Crystal record: TiGa2Al3 (P-4m2)

This crystal was built from HfGa2Al3 (P-4m2) by replacing Hf by Ti.

Method
The geometry is from r2SCAN (our DFT code, 500 eV cutoff) under symmetry constraints. Values from the hybrid HSE06 (our DFT code), the machine-learned potential SevenNet-0 and TM (VASP) follow a separate relaxation.

Computing times, on virtual CPUs of a shared AMD EPYC server
Method | k-points | One run
r2SCAN (our DFT code) | 9×9×6 | 41 s on 1 CPU
r2SCAN+SOC (our DFT code) | 9×9×6 | 90 s on 1 CPU
TM (VASP) | 9×9×6 | not given
HSE06 (our DFT code) | 7×7×5 | 64 s on 2 CPUs
HISS (our DFT code) | 7×7×5 | 60 s on 2 CPUs
SevenNet-0 | n/a | under 1 s on 1 CPU
One run is the wall time to compute the 6-atom cell from scratch, at fixed geometry with those k-points, plus any analysis of its bands, orbitals and charges, which differs between methods.

HSE06 tends to make a metal's bands too wide and its moments too large, so a GGA is often nearer to measurement. TM is Tao and Mo's meta-GGA, which comes from an expansion of the density matrix. The density of states is a broadened average over interpolated bands, and can be 20% or more from the value at the Fermi level itself.

Structure
The crystal is tetragonal (P-4m2). Its primitive cell in POSCAR format:
TiGa2Al3
1.0
3.9219 0 0
0 3.9219 0
0 0 6.477
Al Ga Ti
3 2 1
Direct
0.5 0.5 0
0 0.5 0.6843
0.5 0 0.3157
0 0.5 0.2934
0.5 0 0.7066
0 0 0

Properties
Property | r2SCAN | HSE06 | SevenNet-0 | TM
Formation energy (eV/atom) | −0.242 | −0.243 | −0.264 | −0.240
Volume per atom (Å³) | 16.60 | 16.78 | 16.88 | 16.22
Density of states at E_F (states/eV per atom) | 0.36 | 0.26 | n/a | 0.39
Highest phonon at Γ (cm⁻¹) | 336 | 335 | 281 | n/a

It has no band gap in r2SCAN, and the states at the Fermi level are mainly Ti d, Al p and Ga p. It has none in HSE06 or HISS either.

Stability
At 0 K, r2SCAN finds no imaginary vibration at the zone centre, though PBEsol in our DFT code finds it unstable against strain.